Crystal record: Hf3GaO (Cmcm)

Hf3GaO was built from Zr3GaO (Cmcm) by replacing Zr by Hf.

We optimised the atoms and lattice with plane-wave r2SCAN in our DFT code, keeping the symmetry. We then ran the hybrid HSEsol+SOC (our DFT code) on the result. For comparison we relaxed it with the hybrid HSE06 (our DFT code) and PBEsol (our DFT code).

Computing times, on virtual CPUs of a shared AMD EPYC server
Method | k-points | One run
r2SCAN (our DFT code) | 9×9×4 | 2 min on 1 CPU
r2SCAN (VASP) | 9×9×4 | not given
PBEsol (our DFT code) | 9×9×4 | 76 s on 1 CPU
r2SCAN (our DFT code, second run) | 9×9×4 | 68 s on 1 CPU
HSEsol+SOC (our DFT code) | 9×9×4 | 7.4 min on 16 CPUs
HSE06 (our DFT code) | 9×9×4 | 70 s on 12 CPUs
One run is the wall time to compute the 10-atom cell from scratch, at fixed geometry with those k-points, plus any analysis of its bands, orbitals and charges, which differs between methods.

HSE06 tends to make a metal's bands too wide and its moments too large, so a GGA is often nearer to measurement. HSEsol+SOC tends to make a metal's bands too wide and its moments too large, so a GGA is often nearer to measurement. HSEsol is HSE06's screened hybrid on PBEsol in place of PBE. The density of states is a broadened average over interpolated bands, and can be 20% or more from the value at the Fermi level itself.

The crystal is orthorhombic (Cmcm). Its primitive cell in fractional coordinates:
a, b, c = 5.831, 5.831, 8.603 Å; α, β, γ = 90°, 90°, 146.31°
O 0 0 0
O 0 0 0.5
Ga 0.256 0.744 0.25
Ga 0.744 0.256 0.75
Hf 0.9481 0.0519 0.25
Hf 0.0519 0.9481 0.75
Hf 0.6359 0.3641 0.0514
Hf 0.3641 0.6359 0.9486
Hf 0.3641 0.6359 0.5514
Hf 0.6359 0.3641 0.4486

Property | r2SCAN | HSE06 | PBEsol | HSEsol+SOC
Formation energy (eV/atom) | −1.373 | −1.300 | −1.332 | n/a
Volume per atom (Å³) | 16.23 | 16.33 | 15.93 | n/a
Density of states within 0.4 eV of E_F (states/eV per atom) | 0.47 | 0.39 | 0.51 | 0.39

It has no band gap in r2SCAN, and the states at the Fermi level are mainly Hf d. It has none in HSEsol+SOC or HSE06 either.